Relaxed structures: KAlTe2

Biaxial strain was applied to KAlTe2 in the (001) plane. Positive strain is tensile. The atoms and the rest of the lattice relaxed, so that the only stress is the imposed one.

KAlTe2 (I4/mcm), relaxed in BLYP+D3 (SIESTA):
{"group": "I4/mcm", "cell": {"a": 8.707, "c": 7.122}, "sites": [["Al", "4b", 0, 0.5, 0.25], ["K", "4a", 0, 0, 0.25], ["Te", "8h", 0.1646, 0.3354, 0]]}

KAlTe2 (I4/mcm), -2% biaxial strain in the (001) plane, relaxed in PBEsol (VASP):
{"group": "I4/mcm", "cell": {"a": 8.335, "c": 6.945}, "sites": [["Al", "4b", 0, 0.5, 0.25], ["K", "4a", 0, 0, 0.25], ["Te", "8h", 0.1699, 0.3301, 0]]}

KAlTe2 (I4/mcm), -2% biaxial strain in the (001) plane, relaxed in BLYP+D3 (SIESTA):
{"group": "I4/mcm", "cell": {"a": 8.532, "c": 7.165}, "sites": [["Al", "4b", 0, 0.5, 0.25], ["K", "4a", 0, 0, 0.25], ["Te", "8h", 0.1666, 0.3334, 0]]}

KAlTe2 (I4/mcm), -1% biaxial strain in the (001) plane, relaxed in PBEsol (VASP):
{"group": "I4/mcm", "cell": {"a": 8.42, "c": 6.922}, "sites": [["Al", "4b", 0, 0.5, 0.25], ["K", "4a", 0, 0, 0.25], ["Te", "8h", 0.1688, 0.3312, 0]]}

KAlTe2 (I4/mcm), -1% biaxial strain in the (001) plane, relaxed in BLYP+D3 (SIESTA):
{"group": "I4/mcm", "cell": {"a": 8.619, "c": 7.144}, "sites": [["Al", "4b", 0, 0.5, 0.25], ["K", "4a", 0, 0, 0.25], ["Te", "8h", 0.1656, 0.3344, 0]]}

KAlTe2 (I4/mcm), +1% biaxial strain in the (001) plane, relaxed in PBEsol (VASP):
{"group": "I4/mcm", "cell": {"a": 8.59, "c": 6.882}, "sites": [["Al", "4b", 0, 0.5, 0.25], ["K", "4a", 0, 0, 0.25], ["Te", "8h", 0.1664, 0.3336, 0.5]]}

KAlTe2 (I4/mcm), +1% biaxial strain in the (001) plane, relaxed in BLYP+D3 (SIESTA):
{"group": "I4/mcm", "cell": {"a": 8.793, "c": 7.1}, "sites": [["Al", "4b", 0, 0.5, 0.25], ["K", "4a", 0, 0, 0.25], ["Te", "8h", 0.1636, 0.3364, 0.5]]}

KAlTe2 (I4/mcm), +2% biaxial strain in the (001) plane, relaxed in PBEsol (VASP):
{"group": "I4/mcm", "cell": {"a": 8.675, "c": 6.864}, "sites": [["Al", "4b", 0, 0.5, 0.25], ["K", "4a", 0, 0, 0.25], ["Te", "8h", 0.1652, 0.3348, 0.5]]}

KAlTe2 (I4/mcm), +2% biaxial strain in the (001) plane, relaxed in BLYP+D3 (SIESTA):
{"group": "I4/mcm", "cell": {"a": 8.88, "c": 7.083}, "sites": [["Al", "4b", 0, 0.5, 0.25], ["K", "4a", 0, 0, 0.25], ["Te", "8h", 0.1625, 0.3375, 0.5]]}

KAlTe2 (I4/mcm), +2% biaxial strain in the (001) plane, other dimensions held, relaxed in PBEsol (VASP):
{"group": "I4/mcm", "cell": {"a": 8.675, "c": 6.902}, "sites": [["Al", "4b", 0, 0.5, 0.25], ["K", "4a", 0, 0, 0.25], ["Te", "8h", 0.1648, 0.3352, 0.5]]}

KAlTe2 (I4/mcm), +2% biaxial strain in the (001) plane, other dimensions held, relaxed in BLYP+D3 (SIESTA):
{"group": "I4/mcm", "cell": {"a": 8.88, "c": 7.123}, "sites": [["Al", "4b", 0, 0.5, 0.25], ["K", "4a", 0, 0, 0.25], ["Te", "8h", 0.1622, 0.3378, 0.5]]}
